Computed properties of CsRb3K2Br6 (Cmmm)

This crystal was derived from CsBr (Pm-3m) by making a 1 + 1 superlattice of Cs and Rb (001) planes, then replacing 66.7% of the Cs by K in an ordered pattern.

How was it computed?
The DFT code relaxed the cell in PBE, with the DFT code's soft PAW datasets, plane waves to 420 eV, Gaussian smearing of 0.02 eV. A copy was also relaxed with the machine-learned potential SevenNet-l3i5.

Computing times, on virtual CPUs of a shared Intel Xeon (Granite Rapids) server
Method | k-points | Work | Runs | Total CPU time
PBE | 5×3×5 | 4 cells of 12 atoms, relaxed, some with phonons, elastic constants and permittivity | 102 | 2 h
SevenNet-l3i5 | n/a | 4 cells of 12 atoms, relaxed, some with phonons and elastic constants | 140 | 1.6 min
This crystal was computed as one of a series. A total includes any relaxation, mostly from another method's geometry, and further runs for band edges, spin states, other properties or references, whose cells and meshes can differ.

The formation energy's elemental references include the Br2 molecule.

Where are the atoms?
The crystal is orthorhombic (Cmmm). Its primitive cell in POSCAR format:
CsRb3K2Br6
1.0
-4.1853 -4.1853 0
0 0 -8.3751
4.1939 -8.3792 0
Br Rb K Cs
6 3 2 1
Direct
0.5043 0.7462 0.9914
0.8333 0.7544 0.3333
0.1624 0.7462 0.6752
0.5043 0.2538 0.9914
0.8333 0.2456 0.3333
0.1624 0.2538 0.6752
0.0003 0 0.9993
0.3333 0 0.3333
0.6663 0 0.6673
0.0032 0.5 0.9936
0.6634 0.5 0.6731
0.3333 0.5 0.3333

What does the calculation predict?
Property | PBE | SevenNet-l3i5
Band gap (eV) | 3.92 | n/a
Formation energy (eV/atom) | −1.777 | −1.790
Volume per atom (Å³) | 36.73 | 36.91
Mean static permittivity | 11.1 | n/a
Bulk modulus (GPa) | 14 | 14
Harmonic-mean electron mass (m_e) | 0.337 | n/a
Mean electronic permittivity | 2.84 | n/a
Shear modulus (GPa) | 6 | 5

In PBE the gap is indirect; the valence edge is mainly Br p; the conduction edge is mainly Rb s, K s and Br s.

What is known of its stability?
At 0 K, PBE finds no imaginary vibration at the zone centre. Its PBE energy of mixing from CsRbBr2 and RbKBr2 in the P4/mmm structure is +6 meV/atom.